Relaxed structures: TiSnS4

In TiSnS4, every Ti atom was replaced by V, Zr or Hf. Each began in the structure of TiSnS4, and the atoms and the lattice relaxed within its symmetry.

ZrSnS4 (P3m1), held on the lattice of TiSnS4, relaxed in PBE+D3(BJ) (VASP):
{"group": "P3m1", "cell": {"a": 3.53, "c": 11.483}, "sites": [["S", "1a", 0, 0, 0.7554], ["S", "1b", "1/3", "2/3", 0.491], ["S", "1b", "1/3", "2/3", 0.9958], ["S", "1c", "2/3", "1/3", 0.2575], ["Sn", "1c", "2/3", "1/3", 0.6234], ["Zr", "1a", 0, 0, 0.1269]]}
